Relaxed structures: MnCu4In

In MnCu4In, every Mn atom was replaced by Cr, Fe, Co or Re. Each began in the structure of MnCu4In, and the atoms and the lattice relaxed within its symmetry.

MnCu4In (F-43m), spin-polarized, relaxed in PBEsol (our DFT code):
{"group": "F-43m", "cell": {"a": 6.853}, "sites": [["Cu", "16e", 0.1254, 0.1254, 0.6254], ["In", "4c", 0.25, 0.25, 0.25], ["Mn", "4a", 0, 0, 0]]}

MnCu4In (F-43m), spin-polarized, relaxed in LDA (GPAW):
{"group": "F-43m", "cell": {"a": 6.755}, "sites": [["Cu", "16e", 0.1254, 0.1254, 0.3746], ["In", "4d", 0.25, 0.25, 0.75], ["Mn", "4a", 0, 0, 0]]}

MnCu4In (F-43m), spin-polarized, relaxed in GAM (VASP):
{"group": "F-43m", "cell": {"a": 7.107}, "sites": [["Cu", "16e", 0.1253, 0.1253, 0.6253], ["In", "4c", 0.25, 0.25, 0.25], ["Mn", "4a", 0, 0, 0]]}

CrCu4In (F-43m), spin-polarized, relaxed in LDA (GPAW):
{"group": "F-43m", "cell": {"a": 6.756}, "sites": [["Cr", "4a", 0, 0, 0], ["Cu", "16e", 0.1254, 0.1254, 0.6254], ["In", "4c", 0.25, 0.25, 0.25]]}

CrCu4In (F-43m), spin-polarized, relaxed in GAM (VASP):
{"group": "F-43m", "cell": {"a": 7.102}, "sites": [["Cr", "4a", 0, 0, 0], ["Cu", "16e", 0.1252, 0.1252, 0.3748], ["In", "4d", 0.25, 0.25, 0.75]]}

CrCu4In (F-43m), spin-polarized, relaxed in r2SCAN (our DFT code):
{"group": "F-43m", "cell": {"a": 6.908}, "sites": [["Cr", "4a", 0, 0, 0], ["Cu", "16e", 0.1253, 0.1253, 0.6253], ["In", "4c", 0.25, 0.25, 0.25]]}

FeCu4In (F-43m), spin-polarized, not the ground state, relaxed in LDA (GPAW):
{"group": "F-43m", "cell": {"a": 6.708}, "sites": [["Cu", "16e", 0.1255, 0.1255, 0.3745], ["Fe", "4a", 0, 0, 0], ["In", "4d", 0.25, 0.25, 0.75]]}

FeCu4In (F-43m), spin-polarized, not the ground state, relaxed in GAM (VASP):
{"group": "F-43m", "cell": {"a": 7.036}, "sites": [["Cu", "16e", 0.1254, 0.1254, 0.6254], ["Fe", "4a", 0, 0, 0], ["In", "4c", 0.25, 0.25, 0.25]]}

FeCu4In (F-43m), spin-polarized, not the ground state, relaxed in r2SCAN (our DFT code):
{"group": "F-43m", "cell": {"a": 6.864}, "sites": [["Cu", "16e", 0.1255, 0.1255, 0.6255], ["Fe", "4a", 0, 0, 0], ["In", "4c", 0.25, 0.25, 0.25]]}

CoCu4In (F-43m), spin-polarized, not the ground state, relaxed in PBEsol (our DFT code):
{"group": "F-43m", "cell": {"a": 6.747}, "sites": [["Co", "4a", 0, 0, 0], ["Cu", "16e", 0.1256, 0.1256, 0.6256], ["In", "4c", 0.25, 0.25, 0.25]]}

CoCu4In (F-43m), spin-polarized, not the ground state, relaxed in LDA (GPAW):
{"group": "F-43m", "cell": {"a": 6.66}, "sites": [["Co", "4a", 0, 0, 0], ["Cu", "16e", 0.1256, 0.1256, 0.3744], ["In", "4d", 0.25, 0.25, 0.75]]}

CoCu4In (F-43m), spin-polarized, not the ground state, relaxed in GAM (VASP) (doubtful):
{"group": "F-43m", "cell": {"a": 6.983}, "sites": [["Co", "4a", 0, 0, 0], ["Cu", "16e", 0.1255, 0.1255, 0.3745], ["In", "4d", 0.25, 0.25, 0.75]]}

CoCu4In (F-43m), spin-polarized, not the ground state, relaxed in r2SCAN (our DFT code) (doubtful):
{"group": "F-43m", "cell": {"a": 6.841}, "sites": [["Co", "4a", 0, 0, 0], ["Cu", "16e", 0.1254, 0.1254, 0.3746], ["In", "4d", 0.25, 0.25, 0.75]]}

ReCu4In (F-43m), relaxed in LDA (GPAW):
{"group": "F-43m", "cell": {"a": 6.731}, "sites": [["Cu", "16e", 0.1256, 0.1256, 0.3744], ["In", "4d", 0.25, 0.25, 0.75], ["Re", "4a", 0, 0, 0]]}

ReCu4In (F-43m), relaxed in GAM (VASP):
{"group": "F-43m", "cell": {"a": 6.952}, "sites": [["Cu", "16e", 0.1257, 0.1257, 0.6257], ["In", "4c", 0.25, 0.25, 0.25], ["Re", "4a", 0, 0, 0]]}

ReCu4In (F-43m), relaxed in r2SCAN (our DFT code):
{"group": "F-43m", "cell": {"a": 6.828}, "sites": [["Cu", "16e", 0.1256, 0.1256, 0.6256], ["In", "4c", 0.25, 0.25, 0.25], ["Re", "4a", 0, 0, 0]]}

ReCu4In (F-43m), relaxed in HSE06 (our DFT code):
{"group": "F-43m", "cell": {"a": 6.869}, "sites": [["Cu", "16e", 0.1256, 0.1256, 0.6256], ["In", "4c", 0.25, 0.25, 0.25], ["Re", "4a", 0, 0, 0]]}

ReCu4In (F-43m), held on the lattice of MnCu4In, relaxed in PBEsol (our DFT code):
{"group": "F-43m", "cell": {"a": 6.853}, "sites": [["Cu", "16e", 0.1256, 0.1256, 0.6256], ["In", "4c", 0.25, 0.25, 0.25], ["Re", "4a", 0, 0, 0]]}

ReCu4In (F-43m), held on the lattice of MnCu4In, relaxed in LDA (GPAW):
{"group": "F-43m", "cell": {"a": 6.755}, "sites": [["Cu", "16e", 0.1256, 0.1256, 0.3744], ["In", "4d", 0.25, 0.25, 0.75], ["Re", "4a", 0, 0, 0]]}

ReCu4In (F-43m), held on the lattice of MnCu4In, relaxed in GAM (VASP):
{"group": "F-43m", "cell": {"a": 7.107}, "sites": [["Cu", "16e", 0.1258, 0.1258, 0.6258], ["In", "4c", 0.25, 0.25, 0.25], ["Re", "4a", 0, 0, 0]]}

ReCu4In (F-43m), held on the lattice of MnCu4In, relaxed in r2SCAN (our DFT code):
{"group": "F-43m", "cell": {"a": 6.913}, "sites": [["Cu", "16e", 0.1257, 0.1257, 0.3743], ["In", "4d", 0.25, 0.25, 0.75], ["Re", "4a", 0, 0, 0]]}
